Relaxed structures: AgGaSe2

In AgGaSe2, a fraction x of the Ag atoms was replaced by Na. Every composition used one cell of 8 atoms with 2 of these sites, and the atoms and the lattice relaxed.

AgGaSe2 (I-42d), relaxed in PBEsol (GPAW):
{"group": "I-42d", "cell": {"a": 5.924, "c": 11.149}, "sites": [["Ag", "4a", 0, 0, 0], ["Ga", "4b", 0, 0, 0.5], ["Se", "8d", 0.2265, 0.75, 0.625]]}

AgGaSe2 (I-42d), relaxed in SOGGA (VASP):
{"group": "I-42d", "cell": {"a": 5.894, "c": 11.047}, "sites": [["Ag", "4a", 0, 0, 0], ["Ga", "4b", 0, 0, 0.5], ["Se", "8d", 0.2254, 0.75, 0.625]]}

AgGaSe2 (I-42d), relaxed in r2SCANh (VASP):
{"group": "I-42d", "cell": {"a": 6.009, "c": 10.973}, "sites": [["Ag", "4a", 0, 0, 0], ["Ga", "4b", 0, 0, 0.5], ["Se", "8d", 0.2167, 0.75, 0.625]]}

AgGaSe2 (I-42d), relaxed in LDA (SIESTA):
{"group": "I-42d", "cell": {"a": 5.896, "c": 10.982}, "sites": [["Ag", "4a", 0, 0, 0], ["Ga", "4b", 0, 0, 0.5], ["Se", "8d", 0.2266, 0.75, 0.625]]}

NaAgGa2Se4 (I-4), relaxed in SOGGA (VASP):
{"group": "I-4", "cell": {"a": 6.187, "c": 10.469}, "sites": [["Ag", "2a", 0, 0, 0], ["Ga", "2b", 0, 0, 0.5], ["Ga", "2d", 0, 0.5, 0.75], ["Na", "2c", 0, 0.5, 0.25], ["Se", "8g", 0.2101, 0.7391, 0.6193]]}

NaAgGa2Se4 (I-4), relaxed in r2SCAN (GPAW):
{"group": "I-4", "cell": {"a": 6.279, "c": 10.477}, "sites": [["Ag", "2a", 0, 0, 0], ["Ga", "2b", 0, 0, 0.5], ["Ga", "2d", 0, 0.5, 0.75], ["Na", "2c", 0, 0.5, 0.25], ["Se", "8g", 0.2058, 0.7423, 0.621]]}

NaAgGa2Se4 (I-4), relaxed in r2SCANh (VASP):
{"group": "I-4", "cell": {"a": 6.26, "c": 10.449}, "sites": [["Ag", "2a", 0, 0, 0], ["Ga", "2b", 0, 0, 0.5], ["Ga", "2d", 0, 0.5, 0.75], ["Na", "2c", 0, 0.5, 0.25], ["Se", "8g", 0.2049, 0.7427, 0.6212]]}

NaAgGa2Se4 (I-4), relaxed in HSE06 (VASP):
{"group": "I-4", "cell": {"a": 6.255, "c": 10.63}, "sites": [["Ag", "2a", 0, 0, 0], ["Ga", "2b", 0, 0, 0.5], ["Ga", "2d", 0, 0.5, 0.75], ["Na", "2c", 0, 0.5, 0.25], ["Se", "8g", 0.2044, 0.7425, 0.6211]]}

NaAgGa2Se4 (I-4), relaxed in LDA (SIESTA):
{"group": "I-4", "cell": {"a": 6.13, "c": 10.53}, "sites": [["Ag", "2a", 0, 0, 0], ["Ga", "2b", 0, 0, 0.5], ["Ga", "2d", 0, 0.5, 0.75], ["Na", "2c", 0, 0.5, 0.25], ["Se", "8g", 0.2139, 0.7413, 0.6208]]}

NaGaSe2 (I-42d), relaxed in PBEsol (GPAW):
{"group": "I-42d", "cell": {"a": 6.667, "c": 9.451}, "sites": [["Ga", "4b", 0, 0, 0.5], ["Na", "4a", 0, 0, 0], ["Se", "8d", 0.1937, 0.75, 0.625]]}

NaGaSe2 (I-42d), relaxed in SOGGA (VASP):
{"group": "I-42d", "cell": {"a": 6.684, "c": 9.161}, "sites": [["Ga", "4b", 0, 0, 0.5], ["Na", "4a", 0, 0, 0], ["Se", "8d", 0.192, 0.75, 0.625]]}

NaGaSe2 (I-42d), relaxed in r2SCANh (VASP):
{"group": "I-42d", "cell": {"a": 6.619, "c": 9.568}, "sites": [["Ga", "4b", 0, 0, 0.5], ["Na", "4a", 0, 0, 0], ["Se", "8d", 0.1915, 0.75, 0.625]]}

NaGaSe2 (I-42d), relaxed in HSE06 (VASP):
{"group": "I-42d", "cell": {"a": 6.598, "c": 9.829}, "sites": [["Ga", "4b", 0, 0, 0.5], ["Na", "4a", 0, 0, 0], ["Se", "8d", 0.1909, 0.75, 0.625]]}

NaGaSe2 (I-42d), relaxed in LDA (SIESTA):
{"group": "I-42d", "cell": {"a": 6.598, "c": 9.26}, "sites": [["Ga", "4b", 0, 0, 0.5], ["Na", "4a", 0, 0, 0], ["Se", "8d", 0.1981, 0.75, 0.625]]}
